Relaxed structures: In4Al3P7

In In4Al3P7, every P atom was replaced by N or Sb. Each began in the structure of In4Al3P7, and the atoms and the lattice relaxed within its symmetry.

In4Al3P7 (R3m), relaxed in HSE06 (our DFT code):
{"group": "R3m", "cell": {"a": 4.041, "c": 69.445}, "sites": [["Al", "3a", 0, 0, 0.0341], ["Al", "3a", 0, 0, 0.1786], ["Al", "3a", 0, 0, 0.3229], ["In", "3a", 0, 0, 0.4646], ["In", "3a", 0, 0, 0.609], ["In", "3a", 0, 0, 0.7479], ["In", "3a", 0, 0, 0.8923], ["P", "3a", 0, 0, 0.1446], ["P", "3a", 0, 0, 0.289], ["P", "3a", 0, 0, 0.428], ["P", "3a", 0, 0, 0.5724], ["P", "3a", 0, 0, 0.7111], ["P", "3a", 0, 0, 0.8554], ["P", "3a", 0, 0, 0.9999]]}

In4Al3P7 (R3m), relaxed in PBEsol (our DFT code):
{"group": "R3m", "cell": {"a": 4.03, "c": 69.219}, "sites": [["Al", "3a", 0, 0, 0.677], ["Al", "3a", 0, 0, 0.8213], ["Al", "3a", 0, 0, 0.9658], ["In", "3a", 0, 0, 0.1077], ["In", "3a", 0, 0, 0.2521], ["In", "3a", 0, 0, 0.3911], ["In", "3a", 0, 0, 0.5354], ["P", "3a", 0, 0, 0.0001], ["P", "3a", 0, 0, 0.1446], ["P", "3a", 0, 0, 0.2889], ["P", "3a", 0, 0, 0.4276], ["P", "3a", 0, 0, 0.572], ["P", "3a", 0, 0, 0.711], ["P", "3a", 0, 0, 0.8554]]}

In4Al3P7 (R3m), relaxed in r2SCAN (our DFT code):
{"group": "R3m", "cell": {"a": 4.043, "c": 69.524}, "sites": [["Al", "3a", 0, 0, 0.0341], ["Al", "3a", 0, 0, 0.1786], ["Al", "3a", 0, 0, 0.3229], ["In", "3a", 0, 0, 0.4646], ["In", "3a", 0, 0, 0.609], ["In", "3a", 0, 0, 0.7479], ["In", "3a", 0, 0, 0.8923], ["P", "3a", 0, 0, 0.1447], ["P", "3a", 0, 0, 0.289], ["P", "3a", 0, 0, 0.428], ["P", "3a", 0, 0, 0.5724], ["P", "3a", 0, 0, 0.7111], ["P", "3a", 0, 0, 0.8554], ["P", "3a", 0, 0, 0.9999]]}

In4Al3P7 (R3m), relaxed in SOGGA11 (VASP):
{"group": "R3m", "cell": {"a": 4.047, "c": 69.937}, "sites": [["Al", "3a", 0, 0, 0.0338], ["Al", "3a", 0, 0, 0.1787], ["Al", "3a", 0, 0, 0.3235], ["In", "3a", 0, 0, 0.4645], ["In", "3a", 0, 0, 0.6093], ["In", "3a", 0, 0, 0.7472], ["In", "3a", 0, 0, 0.892], ["P", "3a", 0, 0, 0.1451], ["P", "3a", 0, 0, 0.29], ["P", "3a", 0, 0, 0.4279], ["P", "3a", 0, 0, 0.5727], ["P", "3a", 0, 0, 0.7103], ["P", "3a", 0, 0, 0.855], ["P", "3a", 0, 0, 0]]}

In4Al3P7 (R3m), relaxed in r2SCAN+D3(BJ)-ATM+SOC (our DFT code):
{"group": "R3m", "cell": {"a": 4.028, "c": 69.273}, "sites": [["Al", "3a", 0, 0, 0.0341], ["Al", "3a", 0, 0, 0.1786], ["Al", "3a", 0, 0, 0.323], ["In", "3a", 0, 0, 0.4646], ["In", "3a", 0, 0, 0.609], ["In", "3a", 0, 0, 0.7479], ["In", "3a", 0, 0, 0.8923], ["P", "3a", 0, 0, 0.1447], ["P", "3a", 0, 0, 0.2891], ["P", "3a", 0, 0, 0.428], ["P", "3a", 0, 0, 0.5724], ["P", "3a", 0, 0, 0.711], ["P", "3a", 0, 0, 0.8554], ["P", "3a", 0, 0, 0.9999]]}

In4Al3P7 (R3m), relaxed in PBEsol+D3(BJ) (SIESTA):
{"group": "R3m", "cell": {"a": 4.012, "c": 68.948}, "sites": [["Al", "3a", 0, 0, 0.0342], ["Al", "3a", 0, 0, 0.1787], ["Al", "3a", 0, 0, 0.3231], ["In", "3a", 0, 0, 0.4646], ["In", "3a", 0, 0, 0.6089], ["In", "3a", 0, 0, 0.7478], ["In", "3a", 0, 0, 0.8922], ["P", "3a", 0, 0, 0.1447], ["P", "3a", 0, 0, 0.2891], ["P", "3a", 0, 0, 0.428], ["P", "3a", 0, 0, 0.5724], ["P", "3a", 0, 0, 0.711], ["P", "3a", 0, 0, 0.8554], ["P", "3a", 0, 0, 0.9999]]}

In4Al3N7 (R3m), relaxed in PBEsol (our DFT code):
{"group": "R3m", "cell": {"a": 3.333, "c": 57.937}, "sites": [["Al", "3a", 0, 0, 0.6764], ["Al", "3a", 0, 0, 0.8218], ["Al", "3a", 0, 0, 0.9673], ["In", "3a", 0, 0, 0.1081], ["In", "3a", 0, 0, 0.2535], ["In", "3a", 0, 0, 0.3899], ["In", "3a", 0, 0, 0.5352], ["N", "3a", 0, 0, 0.1457], ["N", "3a", 0, 0, 0.2911], ["N", "3a", 0, 0, 0.4267], ["N", "3a", 0, 0, 0.572], ["N", "3a", 0, 0, 0.7086], ["N", "3a", 0, 0, 0.8539], ["N", "3a", 0, 0, 0.9999]]}

In4Al3N7 (R3m), relaxed in r2SCAN (our DFT code):
{"group": "R3m", "cell": {"a": 3.335, "c": 58.058}, "sites": [["Al", "3a", 0, 0, 0.6765], ["Al", "3a", 0, 0, 0.8218], ["Al", "3a", 0, 0, 0.9674], ["In", "3a", 0, 0, 0.1081], ["In", "3a", 0, 0, 0.2535], ["In", "3a", 0, 0, 0.3898], ["In", "3a", 0, 0, 0.5352], ["N", "3a", 0, 0, 0.1458], ["N", "3a", 0, 0, 0.2911], ["N", "3a", 0, 0, 0.4266], ["N", "3a", 0, 0, 0.572], ["N", "3a", 0, 0, 0.7084], ["N", "3a", 0, 0, 0.8538], ["N", "3a", 0, 0, 0.9998]]}

In4Al3N7 (R3m), relaxed in SOGGA11 (VASP):
{"group": "R3m", "cell": {"a": 3.335, "c": 58.117}, "sites": [["Al", "3a", 0, 0, 0.0325], ["Al", "3a", 0, 0, 0.1782], ["Al", "3a", 0, 0, 0.3238], ["In", "3a", 0, 0, 0.4647], ["In", "3a", 0, 0, 0.6104], ["In", "3a", 0, 0, 0.7462], ["In", "3a", 0, 0, 0.8918], ["N", "3a", 0, 0, 0.0002], ["N", "3a", 0, 0, 0.1463], ["N", "3a", 0, 0, 0.2919], ["N", "3a", 0, 0, 0.4279], ["N", "3a", 0, 0, 0.5735], ["N", "3a", 0, 0, 0.7085], ["N", "3a", 0, 0, 0.8541]]}

In4Al3N7 (R3m), relaxed in r2SCAN+D3(BJ)-ATM+SOC (our DFT code):
{"group": "R3m", "cell": {"a": 3.326, "c": 57.941}, "sites": [["Al", "3a", 0, 0, 0.0326], ["Al", "3a", 0, 0, 0.1782], ["Al", "3a", 0, 0, 0.3236], ["In", "3a", 0, 0, 0.4648], ["In", "3a", 0, 0, 0.6102], ["In", "3a", 0, 0, 0.7464], ["In", "3a", 0, 0, 0.8919], ["N", "3a", 0, 0, 0.0002], ["N", "3a", 0, 0, 0.1462], ["N", "3a", 0, 0, 0.2916], ["N", "3a", 0, 0, 0.428], ["N", "3a", 0, 0, 0.5734], ["N", "3a", 0, 0, 0.7088], ["N", "3a", 0, 0, 0.8542]]}

In4Al3N7 (R3m), relaxed in PBEsol+D3(BJ) (SIESTA):
{"group": "R3m", "cell": {"a": 3.326, "c": 57.887}, "sites": [["Al", "3a", 0, 0, 0.0327], ["Al", "3a", 0, 0, 0.1783], ["Al", "3a", 0, 0, 0.3237], ["In", "3a", 0, 0, 0.4648], ["In", "3a", 0, 0, 0.6102], ["In", "3a", 0, 0, 0.7464], ["In", "3a", 0, 0, 0.8918], ["N", "3a", 0, 0, 0.0001], ["N", "3a", 0, 0, 0.1461], ["N", "3a", 0, 0, 0.2915], ["N", "3a", 0, 0, 0.4279], ["N", "3a", 0, 0, 0.5734], ["N", "3a", 0, 0, 0.7088], ["N", "3a", 0, 0, 0.8542]]}

In4Al3Sb7 (R3m), relaxed in HSE06 (our DFT code):
{"group": "R3m", "cell": {"a": 4.513, "c": 77.46}, "sites": [["Al", "3a", 0, 0, 0.0345], ["Al", "3a", 0, 0, 0.1787], ["Al", "3a", 0, 0, 0.3227], ["In", "3a", 0, 0, 0.4645], ["In", "3a", 0, 0, 0.6086], ["In", "3a", 0, 0, 0.7484], ["In", "3a", 0, 0, 0.8924], ["Sb", "3a", 0, 0, 0.1442], ["Sb", "3a", 0, 0, 0.2883], ["Sb", "3a", 0, 0, 0.4281], ["Sb", "3a", 0, 0, 0.5722], ["Sb", "3a", 0, 0, 0.7118], ["Sb", "3a", 0, 0, 0.8558], ["Sb", "3a", 0, 0, 0]]}

In4Al3Sb7 (R3m), relaxed in PBEsol (our DFT code):
{"group": "R3m", "cell": {"a": 4.499, "c": 77.152}, "sites": [["Al", "3a", 0, 0, 0.0346], ["Al", "3a", 0, 0, 0.1787], ["Al", "3a", 0, 0, 0.3227], ["In", "3a", 0, 0, 0.4645], ["In", "3a", 0, 0, 0.6085], ["In", "3a", 0, 0, 0.7484], ["In", "3a", 0, 0, 0.8924], ["Sb", "3a", 0, 0, 0.1442], ["Sb", "3a", 0, 0, 0.2882], ["Sb", "3a", 0, 0, 0.4281], ["Sb", "3a", 0, 0, 0.5721], ["Sb", "3a", 0, 0, 0.7118], ["Sb", "3a", 0, 0, 0.8558], ["Sb", "3a", 0, 0, 0.9999]]}

In4Al3Sb7 (R3m), relaxed in SOGGA11 (VASP):
{"group": "R3m", "cell": {"a": 4.527, "c": 77.964}, "sites": [["Al", "3a", 0, 0, 0.6768], ["Al", "3a", 0, 0, 0.8212], ["Al", "3a", 0, 0, 0.9656], ["In", "3a", 0, 0, 0.1079], ["In", "3a", 0, 0, 0.2522], ["In", "3a", 0, 0, 0.3912], ["In", "3a", 0, 0, 0.5356], ["Sb", "3a", 0, 0, 0], ["Sb", "3a", 0, 0, 0.1445], ["Sb", "3a", 0, 0, 0.2889], ["Sb", "3a", 0, 0, 0.4276], ["Sb", "3a", 0, 0, 0.572], ["Sb", "3a", 0, 0, 0.711], ["Sb", "3a", 0, 0, 0.8554]]}

In4Al3Sb7 (R3m), relaxed in r2SCAN+D3(BJ)-ATM+SOC (our DFT code):
{"group": "R3m", "cell": {"a": 4.498, "c": 77.246}, "sites": [["Al", "3a", 0, 0, 0.0346], ["Al", "3a", 0, 0, 0.1787], ["Al", "3a", 0, 0, 0.3227], ["In", "3a", 0, 0, 0.4645], ["In", "3a", 0, 0, 0.6085], ["In", "3a", 0, 0, 0.7483], ["In", "3a", 0, 0, 0.8924], ["Sb", "3a", 0, 0, 0.1443], ["Sb", "3a", 0, 0, 0.2883], ["Sb", "3a", 0, 0, 0.4281], ["Sb", "3a", 0, 0, 0.5722], ["Sb", "3a", 0, 0, 0.7117], ["Sb", "3a", 0, 0, 0.8558], ["Sb", "3a", 0, 0, 0]]}
